Relaxed structures: BaSrRhGe

Biaxial strain was applied to BaSrRhGe in the (0001) plane. Positive strain is tensile. Indices refer to the conventional cell of the ordered crystal (R3m). The atoms and the rest of the lattice relaxed, so that the only stress is the imposed one.

BaSrRhGe (R3m), relaxed in PBEsol (GPAW):
{"group": "R3m", "cell": {"a": 4.317, "c": 25.216}, "sites": [["Ba", "3a", 0, 0, 0.0005], ["Ge", "3a", 0, 0, 0.7535], ["Rh", "3a", 0, 0, 0.4186], ["Sr", "3a", 0, 0, 0.1658]]}

BaSrRhGe (R3m), relaxed in SG4 (VASP):
{"group": "R3m", "cell": {"a": 4.312, "c": 25.342}, "sites": [["Ba", "3a", 0, 0, 0.0017], ["Ge", "3a", 0, 0, 0.7535], ["Rh", "3a", 0, 0, 0.4177], ["Sr", "3a", 0, 0, 0.1654]]}

BaSrRhGe (R3m), -1% biaxial strain in the (0001) plane, relaxed in r2SCAN (VASP):
{"group": "R3m", "cell": {"a": 4.301, "c": 25.949}, "sites": [["Ba", "3a", 0, 0, 0.0005], ["Ge", "3a", 0, 0, 0.7537], ["Rh", "3a", 0, 0, 0.418], ["Sr", "3a", 0, 0, 0.166]]}

BaSrRhGe (R3m), -1% biaxial strain in the (0001) plane, relaxed in PBEsol (GPAW):
{"group": "R3m", "cell": {"a": 4.274, "c": 25.364}, "sites": [["Ba", "3a", 0, 0, 0.9997], ["Ge", "3a", 0, 0, 0.7535], ["Rh", "3a", 0, 0, 0.4185], ["Sr", "3a", 0, 0, 0.1666]]}

BaSrRhGe (R3m), -1% biaxial strain in the (0001) plane, relaxed in SG4 (VASP):
{"group": "R3m", "cell": {"a": 4.269, "c": 25.447}, "sites": [["Ba", "3a", 0, 0, 0.0009], ["Ge", "3a", 0, 0, 0.7535], ["Rh", "3a", 0, 0, 0.4175], ["Sr", "3a", 0, 0, 0.1664]]}

BaSrRhGe (R3m), -2% biaxial strain in the (0001) plane, relaxed in r2SCAN (VASP):
{"group": "R3m", "cell": {"a": 4.257, "c": 26.029}, "sites": [["Ba", "3a", 0, 0, 0.0004], ["Ge", "3a", 0, 0, 0.2461], ["Rh", "3a", 0, 0, 0.5822], ["Sr", "3a", 0, 0, 0.8329]]}

BaSrRhGe (R3m), -2% biaxial strain in the (0001) plane, relaxed in PBEsol (GPAW):
{"group": "R3m", "cell": {"a": 4.231, "c": 25.481}, "sites": [["Ba", "3a", 0, 0, 0.0012], ["Ge", "3a", 0, 0, 0.2465], ["Rh", "3a", 0, 0, 0.5817], ["Sr", "3a", 0, 0, 0.8324]]}

BaSrRhGe (R3m), -2% biaxial strain in the (0001) plane, relaxed in SG4 (VASP):
{"group": "R3m", "cell": {"a": 4.226, "c": 25.551}, "sites": [["Ba", "3a", 0, 0, 0], ["Ge", "3a", 0, 0, 0.2464], ["Rh", "3a", 0, 0, 0.5827], ["Sr", "3a", 0, 0, 0.8326]]}

BaSrRhGe (R3m), -3% biaxial strain in the (0001) plane, relaxed in r2SCAN (VASP):
{"group": "R3m", "cell": {"a": 4.214, "c": 26.109}, "sites": [["Ba", "3a", 0, 0, 0.0013], ["Ge", "3a", 0, 0, 0.246], ["Rh", "3a", 0, 0, 0.5825], ["Sr", "3a", 0, 0, 0.832]]}

BaSrRhGe (R3m), -3% biaxial strain in the (0001) plane, relaxed in PBEsol (GPAW):
{"group": "R3m", "cell": {"a": 4.188, "c": 25.591}, "sites": [["Ba", "3a", 0, 0, 0.9979], ["Ge", "3a", 0, 0, 0.7537], ["Rh", "3a", 0, 0, 0.4181], ["Sr", "3a", 0, 0, 0.1686]]}

BaSrRhGe (R3m), -3% biaxial strain in the (0001) plane, relaxed in SG4 (VASP):
{"group": "R3m", "cell": {"a": 4.183, "c": 25.653}, "sites": [["Ba", "3a", 0, 0, 0.9991], ["Ge", "3a", 0, 0, 0.7538], ["Rh", "3a", 0, 0, 0.417], ["Sr", "3a", 0, 0, 0.1684]]}

BaSrRhGe (R3m), -3% biaxial strain in the (0001) plane, other dimensions held, relaxed in r2SCAN (VASP):
{"group": "R3m", "cell": {"a": 4.214, "c": 25.86}, "sites": [["Ba", "3a", 0, 0, 0.0018], ["Ge", "3a", 0, 0, 0.2459], ["Rh", "3a", 0, 0, 0.5825], ["Sr", "3a", 0, 0, 0.8314]]}

BaSrRhGe (R3m), -3% biaxial strain in the (0001) plane, other dimensions held, relaxed in PBEsol (GPAW):
{"group": "R3m", "cell": {"a": 4.188, "c": 25.248}, "sites": [["Ba", "3a", 0, 0, 0.9971], ["Ge", "3a", 0, 0, 0.7537], ["Rh", "3a", 0, 0, 0.4181], ["Sr", "3a", 0, 0, 0.1694]]}

BaSrRhGe (R3m), -3% biaxial strain in the (0001) plane, other dimensions held, relaxed in SG4 (VASP):
{"group": "R3m", "cell": {"a": 4.183, "c": 25.343}, "sites": [["Ba", "3a", 0, 0, 0.9984], ["Ge", "3a", 0, 0, 0.7539], ["Rh", "3a", 0, 0, 0.4169], ["Sr", "3a", 0, 0, 0.1691]]}
